HfTiFe8Zn2 (P-4m2)

This crystal was modelled from TiFe4Zn (F-43m) by making a 1 + 1 superlattice of Ti and Hf (001) planes.

We optimised the atoms and lattice with plane-wave PBEsol in VASP, keeping the symmetry. For comparison we relaxed it with the machine-learned potential SevenNet-l3i5.

Computing times, on virtual CPUs of a shared AMD EPYC server
Method | k-points | One run
PBEsol (VASP) | 7×7×5 | not given
r2SCAN (VASP) | 7×7×5 | not given
v2-sregTM (VASP) | 7×7×5 | not given
SevenNet-l3i5 | n/a | 1 s on 1 CPU
PBEsol+DMFT (w2dynamics) | 8×8×6 | 12 min on 16 CPUs
One run is the wall time to compute the 12-atom cell from scratch, at fixed geometry with those k-points, plus any analysis of its bands, orbitals and charges, which differs between methods. DMFT's k-points and times are for primitive cells, which can have fewer atoms, and one run covers its bands and all the iterations of its loop.

The spins were started parallel, and another order may lie lower.

data_HfTiFe8Zn2
_symmetry_space_group_name_H-M 'P-4m2'
_symmetry_Int_Tables_number 115
_cell_length_a 4.698
_cell_length_b 4.698
_cell_length_c 6.645
_cell_angle_alpha 90
_cell_angle_beta 90
_cell_angle_gamma 90
loop_
_atom_site_label
_atom_site_fract_x
_atom_site_fract_y
_atom_site_fract_z
Hf1 0 0 0
Ti1 0.5 0.5 0.5
Fe1 0.25 0 0.3787
Fe2 0.5 0.2541 0.1269
Zn1 0 0.5 0.2555

Property | Method and value
Formation energy (eV/atom) | SevenNet-l3i5 gives −0.200
Volume per atom (Å³) | SevenNet-l3i5 gives 12.60
Bulk modulus (GPa) | SevenNet-l3i5 gives 189

Dynamical mean-field theory (PBEsol+DMFT in w2dynamics; U = 6.6 eV and J = 0.82 eV on Fe d; U = 3.7 eV and J = 0.57 eV on Ti d) describes the paramagnet at 600 K. Such results depend on U and J. The paramagnet is a metal whose quasiparticles are damped, so its mass enhancement is rough. It has a mass enhancement of 2.4 and unscreened d moments of up to 1.0 μB.

At 0 K, SevenNet-l3i5 finds no imaginary vibration in a supercell of 48 atoms.